Relaxed structures: Pb2ZrTaO6

The amount of N in Pb2ZrTaO6 was varied, by putting it in place of one O atom (next to 2 Ta) in cells of 40, 20 and 10 atoms. In each cell the atoms and the lattice relaxed.

Pb2ZrTaO6 (P4/mmm), relaxed in LDA (GPAW):
{"group": "P4/mmm", "cell": {"a": 5.734, "c": 4.047}, "sites": [["O", "1a", 0, 0, 0], ["O", "1c", 0.5, 0.5, 0], ["O", "4k", 0.2566, 0.2566, 0.5], ["Pb", "2f", 0, 0.5, 0], ["Ta", "1d", 0.5, 0.5, 0.5], ["Zr", "1b", 0, 0, 0.5]]}

Pb2ZrTaO6 (P4/mmm), relaxed in SCAN (GPAW):
{"group": "P4/mmm", "cell": {"a": 5.803, "c": 4.094}, "sites": [["O", "1a", 0, 0, 0], ["O", "1c", 0.5, 0.5, 0], ["O", "4k", 0.2576, 0.2576, 0.5], ["Pb", "2f", 0, 0.5, 0], ["Ta", "1d", 0.5, 0.5, 0.5], ["Zr", "1b", 0, 0, 0.5]]}

N substituting for O (next to 2 Ta) in Pb2ZrTaO6 (P4/mmm), 4.17% N, relaxed in r2SCAN (VASP):
{"group": "I4/mmm", "cell": {"a": 8.212, "c": 16.503}, "sites": [["N", "2a", 0, 0, 0], ["O", "2b", 0, 0, 0.5], ["O", "4c", 0, 0.5, 0], ["O", "4d", 0, 0.5, 0.25], ["O", "4e", 0, 0, 0.2533], ["O", "16n", 0, 0.243, 0.3756], ["O", "16n", 0, 0.2438, 0.1284], ["Pb", "8f", 0.25, 0.25, 0.25], ["Pb", "8h", 0.2444, 0.2444, 0], ["Ta", "4e", 0, 0, 0.1215], ["Ta", "4e", 0, 0, 0.3753], ["Zr", "8g", 0, 0.5, 0.1255]]}

N substituting for O (next to 2 Ta) in Pb2ZrTaO6 (P4/mmm), 4.17% N, relaxed in PBEsol (VASP):
{"group": "I4/mmm", "cell": {"a": 8.178, "c": 16.428}, "sites": [["N", "2a", 0, 0, 0], ["O", "2b", 0, 0, 0.5], ["O", "4c", 0, 0.5, 0], ["O", "4d", 0, 0.5, 0.25], ["O", "4e", 0, 0, 0.2526], ["O", "16n", 0, 0.2434, 0.3749], ["O", "16n", 0, 0.2441, 0.1283], ["Pb", "8f", 0.25, 0.25, 0.25], ["Pb", "8h", 0.2411, 0.2411, 0], ["Ta", "4e", 0, 0, 0.1229], ["Ta", "4e", 0, 0, 0.3761], ["Zr", "8g", 0, 0.5, 0.1255]]}

N substituting for O (next to 2 Ta) in Pb2ZrTaO6 (P4/mmm), 4.17% N, relaxed in LDA (SIESTA):
{"group": "I4/mmm", "cell": {"a": 8.117, "c": 16.313}, "sites": [["N", "2a", 0, 0, 0], ["O", "2b", 0, 0, 0.5], ["O", "4c", 0, 0.5, 0], ["O", "4d", 0, 0.5, 0.25], ["O", "4e", 0, 0, 0.2528], ["O", "16n", 0, 0.243, 0.3756], ["O", "16n", 0, 0.2437, 0.1289], ["Pb", "8f", 0.25, 0.25, 0.25], ["Pb", "8h", 0.2445, 0.2445, 0], ["Ta", "4e", 0, 0, 0.1226], ["Ta", "4e", 0, 0, 0.3756], ["Zr", "8g", 0, 0.5, 0.1255]]}

N substituting for O (next to 2 Ta) in Pb2ZrTaO6 (P4/mmm), 8.33% N, relaxed in r2SCAN (VASP):
{"group": "I4/mmm", "cell": {"a": 8.166, "c": 8.41}, "sites": [["N", "2a", 0, 0, 0], ["O", "2b", 0, 0, 0.5], ["O", "4c", 0, 0.5, 0], ["O", "16n", 0, 0.2424, 0.2666], ["Pb", "8h", 0.2246, 0.2246, 0.5], ["Ta", "4e", 0, 0, 0.2284], ["Zr", "4d", 0, 0.5, 0.25]]}

N substituting for O (next to 2 Ta) in Pb2ZrTaO6 (P4/mmm), 8.33% N, relaxed in PBEsol (VASP):
{"group": "I4/mmm", "cell": {"a": 8.131, "c": 8.367}, "sites": [["N", "2a", 0, 0, 0], ["O", "2b", 0, 0, 0.5], ["O", "4c", 0, 0.5, 0], ["O", "16n", 0, 0.2429, 0.2669], ["Pb", "8h", 0.2264, 0.2264, 0.5], ["Ta", "4e", 0, 0, 0.2303], ["Zr", "4d", 0, 0.5, 0.25]]}

N substituting for O (next to 2 Ta) in Pb2ZrTaO6 (P4/mmm), 8.33% N, relaxed in LDA (SIESTA):
{"group": "I4/mmm", "cell": {"a": 8.079, "c": 8.27}, "sites": [["N", "2a", 0, 0, 0], ["O", "2b", 0, 0, 0.5], ["O", "4c", 0, 0.5, 0], ["O", "16n", 0, 0.2431, 0.2637], ["Pb", "8h", 0.2326, 0.2326, 0.5], ["Ta", "4e", 0, 0, 0.2339], ["Zr", "4d", 0, 0.5, 0.25]]}

N substituting for O (next to 2 Ta) in Pb2ZrTaO6 (P4/mmm), 16.7% N, relaxed in r2SCAN (VASP):
10
Lattice="0 0 4.1552 -5.7774 0 0 0 -5.7774 0" pbc="T T T"
N -2.889 -2.889 0
Pb 0 -2.889 0
Pb -2.889 0 0
O 0 0 0
O -4.31 -4.31 2.078
O -1.468 -4.31 2.078
Ta -2.889 -2.889 2.078
O -4.31 -1.468 2.078
O -1.468 -1.468 2.078
Zr 0 0 2.078

N substituting for O (next to 2 Ta) in Pb2ZrTaO6 (P4/mmm), 16.7% N, relaxed in PBEsol (VASP):
10
Lattice="0 0 4.1438 -5.7524 0 0 0 -5.7524 0" pbc="T T T"
N -2.876 -2.876 0
Pb 0 -2.876 0
Pb -2.876 0 0
O 0 0 0
O -4.292 -4.292 2.072
O -1.46 -4.292 2.072
Ta -2.876 -2.876 2.072
O -4.292 -1.46 2.072
O -1.46 -1.46 2.072
Zr 0 0 2.072

N substituting for O (next to 2 Ta) in Pb2ZrTaO6 (P4/mmm), 16.7% N, relaxed in LDA (GPAW):
10
Lattice="0 0 4.1037 -5.6896 0 0 0 -5.6896 0" pbc="T T T"
N -2.845 -2.845 0
Pb 0 -2.845 0
Pb -2.845 0 0
O 0 0 0
O -4.247 -4.247 2.052
O -1.443 -4.247 2.052
Ta -2.845 -2.845 2.052
O -4.247 -1.443 2.052
O -1.443 -1.443 2.052
Zr 0 0 2.052

N substituting for O (next to 2 Ta) in Pb2ZrTaO6 (P4/mmm), 16.7% N, relaxed in SCAN (GPAW):
10
Lattice="0 0 4.1445 -5.7526 0 0 0 -5.7526 0" pbc="T T T"
N -2.876 -2.876 0
Pb 0 -2.876 0
Pb -2.876 0 0
O 0 0 0
O -4.293 -4.293 2.072
O -1.459 -4.293 2.072
Ta -2.876 -2.876 2.072
O -4.293 -1.459 2.072
O -1.459 -1.459 2.072
Zr 0 0 2.072
